Computed properties of Ta2WVS8 (P3m1)

The starting structure is that of WS2 (P6_3/mmc), with 1/2 of the W replaced by Ta and 1/4 of the W replaced by V in one ordered arrangement.

r2SCAN+rVV10: meta-GGA DFT (VASP), gave the structure
rev-vdW-DF2: plane-wave DFT (VASP), relaxed for itself

Computing times, on virtual CPUs of a shared Intel Xeon server
Method | k-points | One run
r2SCAN+rVV10 (VASP) | 11×11×1 | not given
rev-vdW-DF2 (VASP) | 11×11×1 | not given
OFR2 (VASP) | 11×11×1 | not given
mBEEF (VASP) | 11×11×1 | not given
PBEsol+DMFT (w2dynamics) | 12×12×2 | 9.1 min on 8 CPUs
One run is the wall time to compute the 12-atom cell from scratch, at fixed geometry with those k-points, plus any analysis of its bands, orbitals and charges, which differs between methods. DMFT's k-points and times are for primitive cells, which can have fewer atoms, and one run covers its bands and all the iterations of its loop.

r2SCAN+rVV10 tends to overstate a metal's moments. The formation energy's elemental references include the S8 molecule. The density of states is a broadened average over interpolated bands, and can be 20% or more from the value at the Fermi level itself. The spins were started parallel, and another order may lie lower.

The crystal is trigonal (P3m1). Its primitive cell in POSCAR format:
Ta2WVS8
1.0
3.2566 0 0
-1.6283 2.8203 0
0 0 24.597
S V Ta W
8 1 2 1
Direct
0.3333 0.6667 0.3118
0.6667 0.3333 0.0586
0.3333 0.6667 0.4399
0.6667 0.3333 0.1867
0.3333 0.6667 0.8149
0.6667 0.3333 0.5649
0.3333 0.6667 0.9337
0.6667 0.3333 0.6896
0.6667 0.3333 0.8743
0.3333 0.6667 0.1226
0.6667 0.3333 0.3758
0.3333 0.6667 0.6273

Formation energy (eV/atom): r2SCAN+rVV10 gives −1.135, rev-vdW-DF2 gives −1.084
Spin moment per atom (μB): r2SCAN+rVV10 gives 0.08, rev-vdW-DF2 gives 0.07
Volume per atom (Å³): r2SCAN+rVV10 gives 18.83, rev-vdW-DF2 gives 18.56
Density of states within 0.4 eV of E_F (states/eV per atom): r2SCAN+rVV10 gives 0.39, rev-vdW-DF2 gives 0.46

It has no band gap in r2SCAN+rVV10, and the states at the Fermi level are mainly Ta d and S p. With 14×14×2 k-points in place of 11×11×1, r2SCAN+rVV10 converged to another spin state. The hybrid HSE06 in the program VASP has no result, as it failed a test of convergence. Dynamical mean-field theory (PBEsol+DMFT in w2dynamics; U = 4.9 eV and J = 0.64 eV on V d; a static U of 3 eV on S p) describes the paramagnet at 600 K. Such results depend on U and J, and some true Mott insulators stay metals. The paramagnet is a Fermi liquid. It has a mass enhancement of 1.2 and no large unscreened d moment.